Crystal record: YAu2P2 (I4/mmm)

This crystal was modelled from YNi2P2 (I4/mmm) by replacing Ni by Au.

How was it computed?
We optimised the atoms and lattice with plane-wave PBE in VASP, keeping the symmetry. For comparison we relaxed it with the machine-learned potential SevenNet-l3i5.

Computing times, on virtual CPUs of a shared server
Method | k-points | One run
PBE (VASP) | 11×11×11 | 2.7 min on 1 CPU
LAK (VASP) | 11×11×11 | 7 min on 4 CPUs
SevenNet-l3i5 | n/a | under 1 s on 1 CPU
One run is the wall time to compute the 5-atom cell from scratch, at fixed geometry with those k-points, plus any analysis of its bands, orbitals and charges, which differs between methods.

The cell's proportions changed by 25% as it relaxed. A machine-learned potential finds that this structure, once disturbed, distorts and gains at least 121 meV per atom. The formation energy's elemental references include orthorhombic P. The plasma energy is the unscreened one, from the bands' slopes on the Fermi surface, which was sampled on a fine grid of its own, and not on the k-mesh. It is not the plasmon's energy, which is shifted by transitions between bands. Among metals that have been measured, Drude fits to optical data mostly come within 10% of such values for simple and noble metals. They are up to about 40% lower for transition metals and their compounds, and lower still for strongly correlated ones. The mean over directions is a root mean square, and can be far from the value in any one direction: here the values in the basal plane and along c differ by a factor of up to 1.9. Spin-orbit coupling can matter with Au: in tests on metals with 5d elements, it lowered the plasma energy by 5% typically and 17% at most. The product ρλ of resistivity and mean free path follows from the Fermi surface alone, which was sampled on a fine grid of its own, and not on the k-mesh. It assumes one mean free path λ for all electrons, and gives neither ρ nor λ by itself. The smaller it is, the less resistivity a thin film's or wire's surfaces add. As a guide to real films it is rough: among metals that have been measured, fits to resistivity against thickness match it for some, and are larger for most, at times tenfold. The mean over directions is a harmonic one, and can be far from the value in any one direction: here the values in the basal plane and along c differ by a factor of up to 3.1. Spin-orbit coupling can matter with Au: in tests on W and Pt, it raised ρλ by 10 to 25%.

What does the calculation predict?
Formation energy (eV/atom): PBE gives −0.432, SevenNet-l3i5 gives −0.464
Volume per atom (Å³): PBE gives 18.91, SevenNet-l3i5 gives 18.66
Drude plasma energy (mean over directions), in eV: PBE gives 5.50
Resistivity times mean free path, ρλ (mean over directions), in 10⁻¹⁶ Ω m²: PBE gives 12.2

It has no band gap in PBE, and the states at the Fermi level are mainly P p, Y d and Au d.

What is known of its stability?
At 0 K, PBE finds it unstable, with imaginary vibration at the zone centre (down to 48i cm⁻¹).

Where are the atoms?
The crystal is tetragonal (I4/mmm). Its primitive cell in JSON:
{"lattice_angstrom": [[0.0, -3.9624, 0.0], [-3.9624, 0.0, 0.0], [1.9812, -1.9812, -6.0208]], "species": ["P", "P", "Au", "Au", "Y"], "fractional": [[0.4032, 0.5968, 0.1935], [0.5968, 0.4032, 0.8065], [0.25, 0.25, 0.5], [0.75, 0.75, 0.5], [0.0, 0.0, 0.0]]}